Relaxed structures: AgBO2

In AgBO2, every Ag atom was replaced by Li, Na or Au. Each began in the structure of AgBO2, and the atoms and the lattice relaxed within its symmetry.

AgBO2 (Cc), relaxed in PBEsol (doubtful: two programs disagree under PBEsol):
{"group": "Cc", "cell": {"a": 4.281, "b": 12.245, "c": 4.413, "beta": 99.51}, "sites": [["Ag", "4a", 0.4968, 0.2578, 0.5069], ["B", "4a", 0.3487, 0.4497, 0.8902], ["O", "4a", 0.2383, 0.3524, 0.7716], ["O", "4a", 0.4049, 0.4633, 0.2077]]}

LiBO2 (Cc), relaxed in r2SCAN:
{"group": "Cc", "cell": {"a": 3.282, "b": 10.642, "c": 4.355, "beta": 90.01}, "sites": [["B", "4a", 0.3723, 0.4362, 0.5781], ["Li", "4a", 0.3719, 0.2803, 0.1107], ["O", "4a", 0.3719, 0.3185, 0.6767], ["O", "4a", 0.3726, 0.4558, 0.2582]]}

LiBO2 (started in Cc), relaxed in PBEsol:
{"group": "Cmc2_1", "cell": {"a": 3.299, "b": 10.657, "c": 4.363}, "sites": [["B", "4a", 0, 0.4362, 0.9217], ["Li", "4a", 0, 0.2801, 0.3898], ["O", "4a", 0, 0.3181, 0.823], ["O", "4a", 0, 0.4555, 0.2419]]}

NaBO2 (started in Cc), relaxed in PBEsol (doubtful: two programs disagree under PBEsol):
{"group": "Cmc2_1", "cell": {"a": 4.076, "b": 11.558, "c": 4.469}, "sites": [["B", "4a", 0, 0.4404, 0.9281], ["Na", "4a", 0, 0.2693, 0.361], ["O", "4a", 0, 0.3292, 0.8472], ["O", "4a", 0, 0.4634, 0.24]]}

AuBO2 (Cc), relaxed in PBEsol (doubtful: two programs disagree under PBEsol):
{"group": "Cc", "cell": {"a": 4.036, "b": 12.641, "c": 4.418, "beta": 92.68}, "sites": [["Au", "4a", 0.4904, 0.2504, 0.533], ["B", "4a", 0.3563, 0.4519, 0.8803], ["O", "4a", 0.2273, 0.3574, 0.7763], ["O", "4a", 0.4147, 0.4664, 0.1868]]}

AuBO2 (Cc), held on the lattice of AgBO2, relaxed in r2SCAN (doubtful: two programs disagree under PBEsol):
{"group": "Cc", "cell": {"a": 4.267, "b": 12.31, "c": 4.413, "beta": 99.59}, "sites": [["Au", "4a", 0.4952, 0.2504, 0.527], ["B", "4a", 0.351, 0.4497, 0.8824], ["O", "4a", 0.2368, 0.3511, 0.7727], ["O", "4a", 0.4056, 0.4669, 0.1943]]}

AuBO2 (Cc), held on the lattice of AgBO2, relaxed in PBEsol (doubtful: two programs disagree under PBEsol):
{"group": "Cc", "cell": {"a": 4.281, "b": 12.244, "c": 4.413, "beta": 99.51}, "sites": [["Au", "4a", 0.4969, 0.2509, 0.5263], ["B", "4a", 0.3507, 0.449, 0.8825], ["O", "4a", 0.2389, 0.349, 0.7729], ["O", "4a", 0.4022, 0.4665, 0.1947]]}
